Relaxed structures: CoPt

Hydrostatic pressure was applied to CoPt. The atoms and the lattice relaxed at each pressure.

CoPt (P4/mmm), at 1.5 GPa, spin-polarized, relaxed in PBEsol (VASP):
{"group": "P4/mmm", "cell": {"a": 2.653, "c": 3.649}, "sites": [["Co", "1a", 0, 0, 0], ["Pt", "1d", 0.5, 0.5, 0.5]]}

CoPt (P4/mmm), at 3 GPa, spin-polarized, relaxed in PBEsol (VASP):
{"group": "P4/mmm", "cell": {"a": 2.648, "c": 3.64}, "sites": [["Co", "1a", 0, 0, 0], ["Pt", "1d", 0.5, 0.5, 0.5]]}

CoPt (P4/mmm), at 4.5 GPa, spin-polarized, relaxed in PBEsol (VASP):
{"group": "P4/mmm", "cell": {"a": 2.644, "c": 3.631}, "sites": [["Co", "1a", 0, 0, 0], ["Pt", "1d", 0.5, 0.5, 0.5]]}

CoPt (P4/mmm), at 6 GPa, spin-polarized, relaxed in PBEsol (VASP):
{"group": "P4/mmm", "cell": {"a": 2.64, "c": 3.623}, "sites": [["Co", "1a", 0, 0, 0], ["Pt", "1d", 0.5, 0.5, 0.5]]}
